Computed properties of ZrW2O8 (C2/c)

ZrW2O8 was modelled from ZrMo2O8 (C2/c) by replacing Mo by W.

The geometry is from r2SCAN (VASP, 520 eV cutoff) under symmetry constraints. Single-point runs followed with the hybrid HSE06 (VASP). Values from PBEsol (VASP) follow a separate relaxation.

Computing times, on virtual CPUs of a shared Intel Xeon server
Method | k-points | One run
r2SCAN (VASP) | 3×3×3 | 6.8 min on 2 CPUs
PBEsol (VASP) | 3×3×3 | 5.3 min on 1 CPU
MS0 (VASP) | 3×3×3 | 7.6 min on 2 CPUs
B3PW91 (VASP) | 2×2×2 | 6.5 min on 16 CPUs
HSE06 (VASP) | 2×2×2 | 7.6 min on 16 CPUs
One run is the wall time to compute the 22-atom cell from scratch, at fixed geometry with those k-points, plus any analysis of its bands, orbitals and charges, which differs between methods.

Spin-orbit coupling is left out of the properties listed below, though the crystal holds W. Optical values are for the mean permittivity over polarisations, from direct transitions, broadened by 0.1 eV or more, and lack excitons, local fields and phonons. They have a k-mesh of their own (4×4×4), which can leave them a few per cent off. For HSE06 they come from the transitions of r2SCAN, all moved by the difference between the direct gaps, which can jump by a few tenths of an eV where that gap changes its k-point or its bands. The onset of absorption is not the band gap. In tests on known crystals, it was typically 23% too low in PBEsol and 8% too low in r2SCAN, but 9% too high with the hybrid HSE06. In tests on transparent crystals, the index at 589 nm was typically 11% too high in PBEsol and 6% too high in r2SCAN, and 3 or 4% off with the hybrid HSE06.

{"space_group": "C2/c (No. 15)", "abc_angstrom": [11.939, 7.483, 7.483], "angles": [90, 121.98, 90], "sites": [["O", "8f", 0.0904, 0.1171, 0.0791], ["O", "8f", 0.1621, 0.4774, 0.1671], ["O", "8f", 0.3604, 0.2858, 0.2091], ["O", "8f", 0.1507, 0.1753, 0.4373], ["Zr", "4e", 0, 0.021, 0.75], ["W", "8f", 0.2305, 0.2676, 0.2631]]}

Band gap (eV): r2SCAN gives 3.46, HSE06 gives 4.50, PBEsol gives 2.54
Formation energy (eV/atom): r2SCAN gives −2.681, PBEsol gives −2.537
Volume per atom (Å³): r2SCAN gives 12.89, PBEsol gives 12.69
Onset of strong absorption (10 per μm), in eV: r2SCAN gives 4.04, HSE06 gives 5.01, PBEsol gives 3.46
Reflectance at 589 nm (%): r2SCAN gives 16.3, HSE06 gives 14.1, PBEsol gives 19.8

In r2SCAN the gap is indirect; the valence edge is mainly O p; the conduction edge is mainly W d.

A sample of this composition has been made, with a cell that fits P213 (Weck et al., 2017).

At 0 K, the machine-learned potential PET-MAD-S 1.6 finds no imaginary vibration at the zone centre.